Tetragonal KZn2AlS4 from first principles

KZn2AlS4 was built from NaMg2AlS4 (I-42m) by replacing Mg by Zn, then replacing Na by K.

The geometry is from r2SCAN (our DFT code, 500 eV cutoff) under symmetry constraints. Single-point runs followed with the hybrid HSE06 (our DFT code). Values from PBEsol (our DFT code) follow a separate relaxation.

Computing times, on virtual CPUs of a shared Intel Xeon server
Method | k-points | One run
r2SCAN (our DFT code) | 6×6×6 | 84 s on 1 CPU
PBEsol (our DFT code) | 6×6×6 | 52 s on 1 CPU
mBJ (VASP) | 6×6×6 | not given
TM (VASP) | 6×6×6 | not given
HSE06 (our DFT code) | 3×3×3 | 61 s on 1 CPU
DSH (our DFT code) | 3×3×3 | 60 s on 1 CPU
One run is the wall time to compute the 8-atom cell from scratch, at fixed geometry with those k-points, plus any analysis of its bands, orbitals and charges, which differs between methods. One run of DSH (our DFT code) leaves out the run for its permittivity.

The formation energy's elemental references include the S8 molecule.

data_KZn2AlS4
_symmetry_space_group_name_H-M 'I-42m'
_symmetry_Int_Tables_number 121
_cell_length_a 6.166
_cell_length_b 6.166
_cell_length_c 9.297
_cell_angle_alpha 90
_cell_angle_beta 90
_cell_angle_gamma 90
loop_
_atom_site_label
_atom_site_fract_x
_atom_site_fract_y
_atom_site_fract_z
K1 0 0 0
Zn1 0 0.5 0.25
Al1 0 0 0.5
S1 0.296 0.296 0.1468

K has 4 S at 2.92 Å; Al has 4 S at 2.24 Å; Zn has 4 S at 2.42 Å.

Band gap (eV): r2SCAN gives 2.19, HSE06 gives 2.87, PBEsol gives 1.67
Formation energy (eV/atom): r2SCAN gives −1.106, PBEsol gives −0.919
Volume per atom (Å³): r2SCAN gives 22.09, PBEsol gives 21.82
Mean static permittivity: r2SCAN gives 9.1, PBEsol gives 9.4
Bulk modulus (GPa): PBEsol gives 49
Harmonic-mean electron mass (m_e): r2SCAN gives 0.231, PBEsol gives 0.203

In r2SCAN the gap is indirect; the valence edge is mainly S p; the conduction edge is mainly Zn s and S s. The hybrid DSH in our DFT code disagrees on the band gap, giving 3.62 eV.

At 0 K, r2SCAN finds no imaginary vibration at the zone centre.